Relaxed structures: Ni3Te4

Hydrostatic pressure was applied to Ni3Te4. The atoms and the lattice relaxed at each pressure.

Ni3Te4 (R-3m), relaxed in r2SCAN:
{"group": "R-3m", "cell": {"a": 3.761, "c": 35.34}, "sites": [["Ni", "3a", 0, 0, 0], ["Ni", "6c", 0, 0, 0.4216], ["Te", "6c", 0, 0, 0.1253], ["Te", "6c", 0, 0, 0.2899]]}

Ni3Te4 (R-3m), relaxed in HISS:
{"group": "R-3m", "cell": {"a": 3.751, "c": 34.416}, "sites": [["Ni", "3a", 0, 0, 0], ["Ni", "6c", 0, 0, 0.4209], ["Te", "6c", 0, 0, 0.1254], ["Te", "6c", 0, 0, 0.2888]]}

Ni3Te4 (R-3m), at 5 GPa, relaxed in r2SCAN:
{"group": "R-3m", "cell": {"a": 3.709, "c": 33.972}, "sites": [["Ni", "3a", 0, 0, 0], ["Ni", "6c", 0, 0, 0.4235], ["Te", "6c", 0, 0, 0.1287], ["Te", "6c", 0, 0, 0.2889]]}

Ni3Te4 (R-3m), at 5 GPa, relaxed in PBEsol:
{"group": "R-3m", "cell": {"a": 3.666, "c": 33.506}, "sites": [["Ni", "3a", 0, 0, 0], ["Ni", "6c", 0, 0, 0.4239], ["Te", "6c", 0, 0, 0.1297], ["Te", "6c", 0, 0, 0.2887]]}

Ni3Te4 (R-3m), at 5 GPa, relaxed in HISS:
{"group": "R-3m", "cell": {"a": 3.698, "c": 33.235}, "sites": [["Ni", "3a", 0, 0, 0], ["Ni", "6c", 0, 0, 0.423], ["Te", "6c", 0, 0, 0.1287], ["Te", "6c", 0, 0, 0.2881]]}

Ni3Te4 (R-3m), at 5 GPa, relaxed in HSE06:
{"group": "R-3m", "cell": {"a": 3.703, "c": 33.367}, "sites": [["Ni", "3a", 0, 0, 0], ["Ni", "6c", 0, 0, 0.4232], ["Te", "6c", 0, 0, 0.1292], ["Te", "6c", 0, 0, 0.2882]]}

Ni3Te4 (R-3m), at 10 GPa, relaxed in r2SCAN:
{"group": "R-3m", "cell": {"a": 3.669, "c": 33.173}, "sites": [["Ni", "3a", 0, 0, 0], ["Ni", "6c", 0, 0, 0.424], ["Te", "6c", 0, 0, 0.1301], ["Te", "6c", 0, 0, 0.2885]]}

Ni3Te4 (R-3m), at 10 GPa, relaxed in PBEsol:
{"group": "R-3m", "cell": {"a": 3.624, "c": 32.945}, "sites": [["Ni", "3a", 0, 0, 0], ["Ni", "6c", 0, 0, 0.4242], ["Te", "6c", 0, 0, 0.1307], ["Te", "6c", 0, 0, 0.2885]]}

Ni3Te4 (R-3m), at 10 GPa, relaxed in HISS:
{"group": "R-3m", "cell": {"a": 3.659, "c": 32.543}, "sites": [["Ni", "3a", 0, 0, 0], ["Ni", "6c", 0, 0, 0.4235], ["Te", "6c", 0, 0, 0.13], ["Te", "6c", 0, 0, 0.288]]}

Ni3Te4 (R-3m), at 10 GPa, relaxed in HSE06:
{"group": "R-3m", "cell": {"a": 3.661, "c": 32.712}, "sites": [["Ni", "3a", 0, 0, 0], ["Ni", "6c", 0, 0, 0.4237], ["Te", "6c", 0, 0, 0.1303], ["Te", "6c", 0, 0, 0.2881]]}

Ni3Te4 (R-3m), at 15 GPa, relaxed in r2SCAN:
{"group": "R-3m", "cell": {"a": 3.632, "c": 32.64}, "sites": [["Ni", "3a", 0, 0, 0], ["Ni", "6c", 0, 0, 0.4242], ["Te", "6c", 0, 0, 0.1309], ["Te", "6c", 0, 0, 0.2884]]}

Ni3Te4 (R-3m), at 15 GPa, relaxed in PBEsol:
{"group": "R-3m", "cell": {"a": 3.587, "c": 32.53}, "sites": [["Ni", "3a", 0, 0, 0], ["Ni", "6c", 0, 0, 0.4243], ["Te", "6c", 0, 0, 0.1313], ["Te", "6c", 0, 0, 0.2884]]}

Ni3Te4 (R-3m), at 15 GPa, relaxed in HISS:
{"group": "R-3m", "cell": {"a": 3.627, "c": 31.97}, "sites": [["Ni", "3a", 0, 0, 0], ["Ni", "6c", 0, 0, 0.4238], ["Te", "6c", 0, 0, 0.1308], ["Te", "6c", 0, 0, 0.2879]]}

Ni3Te4 (R-3m), at 15 GPa, relaxed in HSE06:
{"group": "R-3m", "cell": {"a": 3.628, "c": 32.157}, "sites": [["Ni", "3a", 0, 0, 0], ["Ni", "6c", 0, 0, 0.4239], ["Te", "6c", 0, 0, 0.1311], ["Te", "6c", 0, 0, 0.288]]}

Ni3Te4 (R-3m), at 20 GPa, relaxed in r2SCAN:
{"group": "R-3m", "cell": {"a": 3.6, "c": 32.218}, "sites": [["Ni", "3a", 0, 0, 0], ["Ni", "6c", 0, 0, 0.4244], ["Te", "6c", 0, 0, 0.1314], ["Te", "6c", 0, 0, 0.2883]]}

Ni3Te4 (R-3m), at 20 GPa, relaxed in PBEsol:
{"group": "R-3m", "cell": {"a": 3.555, "c": 32.188}, "sites": [["Ni", "3a", 0, 0, 0], ["Ni", "6c", 0, 0, 0.4244], ["Te", "6c", 0, 0, 0.1317], ["Te", "6c", 0, 0, 0.2883]]}

Ni3Te4 (R-3m), at 20 GPa, relaxed in HISS:
{"group": "R-3m", "cell": {"a": 3.6, "c": 31.518}, "sites": [["Ni", "3a", 0, 0, 0], ["Ni", "6c", 0, 0, 0.424], ["Te", "6c", 0, 0, 0.1314], ["Te", "6c", 0, 0, 0.2879]]}

Ni3Te4 (R-3m), at 20 GPa, relaxed in HSE06:
{"group": "R-3m", "cell": {"a": 3.601, "c": 31.683}, "sites": [["Ni", "3a", 0, 0, 0], ["Ni", "6c", 0, 0, 0.4241], ["Te", "6c", 0, 0, 0.1316], ["Te", "6c", 0, 0, 0.288]]}
